Relaxed structures: SnGe

In SnGe, every Sn atom was replaced by Si, Ga or In. Each began in the structure of SnGe, and the atoms and the lattice relaxed within its symmetry.

SnGe (F-43m), relaxed in vdW-DF2 (SIESTA):
{"group": "F-43m", "cell": {"a": 6.473}, "sites": [["Ge", "4d", 0.25, 0.25, 0.75], ["Sn", "4a", 0, 0, 0]]}

SiGe (F-43m), relaxed in vdW-DF2 (SIESTA):
{"group": "F-43m", "cell": {"a": 5.768}, "sites": [["Ge", "4d", 0.25, 0.25, 0.75], ["Si", "4a", 0, 0, 0]]}

GaGe (F-43m), unstable to distortion according to a learned potential, relaxed in r2SCAN (VASP):
{"group": "F-43m", "cell": {"a": 5.708}, "sites": [["Ga", "4a", 0, 0, 0], ["Ge", "4d", 0.25, 0.25, 0.75]]}

GaGe (F-43m), unstable to distortion according to a learned potential, relaxed in PBEsol (GPAW):
{"group": "F-43m", "cell": {"a": 5.726}, "sites": [["Ga", "4a", 0, 0, 0], ["Ge", "4d", 0.25, 0.25, 0.75]]}

GaGe (F-43m), unstable to distortion according to a learned potential, relaxed in rSCAN (GPAW):
{"group": "F-43m", "cell": {"a": 5.726}, "sites": [["Ga", "4a", 0, 0, 0], ["Ge", "4d", 0.25, 0.25, 0.75]]}

GaGe (F-43m), unstable to distortion according to a learned potential, relaxed in vdW-DF2 (SIESTA):
{"group": "F-43m", "cell": {"a": 6.054}, "sites": [["Ga", "4a", 0, 0, 0], ["Ge", "4d", 0.25, 0.25, 0.75]]}

InGe (F-43m), unstable to distortion according to a learned potential, relaxed in r2SCAN (VASP):
{"group": "F-43m", "cell": {"a": 6.143}, "sites": [["Ge", "4d", 0.25, 0.25, 0.75], ["In", "4a", 0, 0, 0]]}

InGe (F-43m), unstable to distortion according to a learned potential, relaxed in AM05 (VASP):
{"group": "F-43m", "cell": {"a": 6.141}, "sites": [["Ge", "4d", 0.25, 0.25, 0.75], ["In", "4a", 0, 0, 0]]}

InGe (F-43m), unstable to distortion according to a learned potential, relaxed in rSCAN (GPAW):
{"group": "F-43m", "cell": {"a": 6.135}, "sites": [["Ge", "4d", 0.25, 0.25, 0.75], ["In", "4a", 0, 0, 0]]}

InGe (F-43m), unstable to distortion according to a learned potential, relaxed in vdW-DF2 (SIESTA):
{"group": "F-43m", "cell": {"a": 6.516}, "sites": [["Ge", "4d", 0.25, 0.25, 0.75], ["In", "4a", 0, 0, 0]]}

GaGe (F-43m), held on the lattice of SnGe, relaxed in r2SCAN (VASP):
{"group": "F-43m", "cell": {"a": 6.127}, "sites": [["Ga", "4a", 0, 0, 0], ["Ge", "4d", 0.25, 0.25, 0.75]]}

GaGe (F-43m), held on the lattice of SnGe, relaxed in rSCAN (GPAW):
{"group": "F-43m", "cell": {"a": 6.122}, "sites": [["Ga", "4a", 0, 0, 0], ["Ge", "4d", 0.25, 0.25, 0.75]]}

GaGe (F-43m), held on the lattice of SnGe, relaxed in vdW-DF2 (SIESTA):
{"group": "F-43m", "cell": {"a": 6.473}, "sites": [["Ga", "4a", 0, 0, 0], ["Ge", "4d", 0.25, 0.25, 0.75]]}
